Relaxed structures: Ge6STe5

Biaxial strain was applied to Ge6STe5 in the (001) plane. Positive strain is tensile. Indices refer to the conventional cell of the ordered crystal (P1). The atoms and the rest of the lattice relaxed, so that the only stress is the imposed one.

Ge6STe5 (P1), +0.5% biaxial strain in the (001) plane, relaxed in PBEsol (GPAW):
12
Lattice="0.1151 -4.2117 0.0033 7.169 0.0125 0.0047 3.4818 -1.9179 10.024" pbc="T T T"
Ge 0.163 -4.137 0.074
Te 4.997 -4.275 1.585
Te 1.392 -2.151 1.668
Ge 5.995 -1.95 3.403
Ge 2.508 -4.023 3.453
Te 7.344 -4.212 5.022
Te 3.741 -2.083 5.106
Ge 4.958 -3.884 6.869
Ge 8.209 -1.944 6.879
S 6.153 -2.163 8.294
Te 9.695 -4.137 8.355
Ge 7.111 -3.847 9.906

Ge6STe5 (P1), +1% biaxial strain in the (001) plane, relaxed in PBEsol (GPAW):
12
Lattice="0.1157 -4.2326 0.0048 7.2047 0.0126 0.0062 3.5012 -1.9309 9.9842" pbc="T T T"
Ge 0.156 -4.152 0.072
Te 5.024 -4.3 1.588
Te 1.401 -2.166 1.663
Ge 2.517 -4.039 3.436
Ge 6.024 -1.957 3.388
Te 7.383 -4.239 5.009
Te 3.765 -2.099 5.087
Ge 4.983 -3.901 6.84
Ge 8.248 -1.954 6.85
Te 9.746 -4.165 8.326
S 6.192 -2.183 8.266
Ge 7.15 -3.864 9.866

Ge6STe5 (P1), +1.5% biaxial strain in the (001) plane, relaxed in PBEsol (GPAW):
12
Lattice="0.1163 -4.2536 0.0061 7.2403 0.0126 0.0072 3.5199 -1.9434 9.948" pbc="T T T"
Ge 0.148 -4.168 0.071
Te 5.05 -4.326 1.59
Te 1.41 -2.18 1.656
Ge 2.527 -4.055 3.421
Ge 6.052 -1.964 3.376
Te 7.421 -4.266 4.996
Te 3.789 -2.114 5.07
Ge 5.008 -3.917 6.814
Ge 8.286 -1.963 6.825
S 6.231 -2.203 8.239
Te 9.796 -4.192 8.298
Ge 7.188 -3.881 9.829

Ge6STe5 (P1), +1.5% biaxial strain in the (001) plane, other dimensions held, relaxed in PBEsol (GPAW):
12
Lattice="0.1163 -4.2536 0.0019 7.2403 0.0126 0.0035 3.5146 -1.9336 10.0623" pbc="T T T"
Ge 0.142 -4.165 0.083
Te 5.047 -4.325 1.597
Te 1.408 -2.18 1.669
Ge 6.054 -1.958 3.418
Ge 2.518 -4.048 3.464
Te 7.418 -4.263 5.043
Te 3.787 -2.112 5.115
Ge 5.004 -3.907 6.886
Ge 8.285 -1.958 6.908
S 6.232 -2.203 8.317
Te 9.791 -4.186 8.385
Ge 7.187 -3.866 9.943
